Crystal record: K8ZnHgP2As2 (Pm)

K8ZnHgP2As2 was modelled from K4HgPAs (R3m; itself made from K4HgAs2 by substitution) by replacing 50% of the Hg by Zn in an ordered pattern.

How was it computed?
The geometry is from PBEsol (VASP, 450 eV cutoff) under symmetry constraints. Single-point runs followed with the hybrid HSE06@PBE (GPAW). Values from the machine-learned potential PET-OMat-S follow a separate relaxation.

Computing times, on virtual CPUs of a shared server
Method | k-points | One run
PBEsol (VASP) | 5×3×3 | not given
HSE06@PBE (GPAW) | 3×2×2 | 3.8 min on 6 CPUs
PET-OMat-S | n/a | under 1 s on 1 CPU
One run is the wall time to compute the 14-atom cell from scratch, at fixed geometry with those k-points, plus any analysis of its bands, orbitals and charges, which differs between methods.

Spin-orbit coupling is left out of the properties listed below, though the crystal holds Hg. The formation energy's elemental references include orthorhombic P.

Where are the atoms?
The crystal is monoclinic (Pm). Its primitive cell in POSCAR format:
K8ZnHgP2As2
1.0
2.8246 -4.8924 0
2.8198 1.628 8.9354
-8.4746 -4.8928 0.0065
P K As Zn Hg
2 8 2 1 1
Direct
0 0.2518 0.0834
0.5 0.2711 0.5912
0 0.6151 0.2027
0.5 0.6251 0.7107
0 0.3763 0.7941
0.5 0.3666 0.2869
0.5 0.1585 0.887
0 0.1695 0.3895
0.5 0.8451 0.1154
0 0.8355 0.6111
0 0.7481 0.9165
0.5 0.7271 0.4082
0 0.0054 0.0017
0.5 0.0048 0.5016

What does the calculation predict?
Property | Method and value
Band gap (eV) | PBEsol gives 0.84, HSE06@PBE gives 1.48
Formation energy (eV/atom) | PBEsol gives −0.395, PET-OMat-S gives −0.423
Volume per atom (Å³) | PBEsol gives 35.29, PET-OMat-S gives 37.10
Bulk modulus (GPa) | PET-OMat-S gives 15
Harmonic-mean electron mass (m_e) | PBEsol gives 0.262

In PBEsol the gap is direct in this ordered cell; the valence edge is mainly As p and P p; the conduction edge is mainly K s, As s and P s.

What is known of its stability?
At 0 K, PET-OMat-S finds no imaginary vibration in a supercell of 28 atoms.